Computed properties of Fe2AlGa3 (C2)

Fe2AlGa3 was derived from FeAl2 (Fddd) by replacing 75% of the Al by Ga in an ordered pattern.

We optimised the atoms and lattice with plane-wave r2SCAN in our DFT code, keeping the symmetry. We then ran PBEsol+SOC (VASP) on the result. For comparison we relaxed it with PBEsol (our DFT code) and the machine-learned potential SevenNet-0.

Computing times, on virtual CPUs of a shared AMD EPYC server
Method | k-points | One run
r2SCAN (our DFT code) | 8×8×8 | 2.3 min on 2 CPUs
PBEsol (our DFT code) | 8×8×8 | 3.5 min on 1 CPU
PBEsol+SOC (VASP) | 8×8×8 | not given
r2SCAN+rVV10 (our DFT code) | 8×8×8 | 2.2 min on 1 CPU
SevenNet-0 | n/a | under 1 s on 1 CPU
One run is the wall time to compute the 6-atom cell from scratch, at fixed geometry with those k-points, plus any analysis of its bands, orbitals and charges, which differs between methods.

Bulk Fe2AlGa3 was computed with parallel spins. At its relaxed geometry under PBEsol, one antiparallel start ends within 15 meV per magnetic atom, so the true order is left open. That test may not hold for r2SCAN, which finds much larger moments.

Property | Method and value
Band gap (eV) | r2SCAN gives 0.00, PBEsol gives 0.18, PBEsol+SOC gives 0.00
Formation energy (eV/atom) | r2SCAN gives −0.001, SevenNet-0 gives −0.170
Spin moment per atom (μB) | r2SCAN gives 0.57, PBEsol gives 0.00, PBEsol+SOC gives 0.33
Volume per atom (Å³) | r2SCAN gives 13.48, SevenNet-0 gives 13.17
Bulk modulus (GPa) | SevenNet-0 gives 120

It has no band gap in r2SCAN. The hybrid HSE06 in our DFT code has no result, as its electronic state failed the program's own checks.

At 0 K, r2SCAN finds no imaginary vibration at the zone centre.

The crystal is monoclinic (C2). Its primitive cell in extended XYZ format, in Å:
6
Lattice="-0.1581 4.0562 4.2944 2.1671 0 4.2083 2.3252 4.0562 -0.0861" pbc="T T T"
Al 1.084 0.496 2.104
Ga 2.167 1.505 4.208
Ga 1.084 3.303 2.104
Ga 2.167 6.841 4.208
Fe 3.251 5.927 6.312
Fe 2.167 4.237 4.208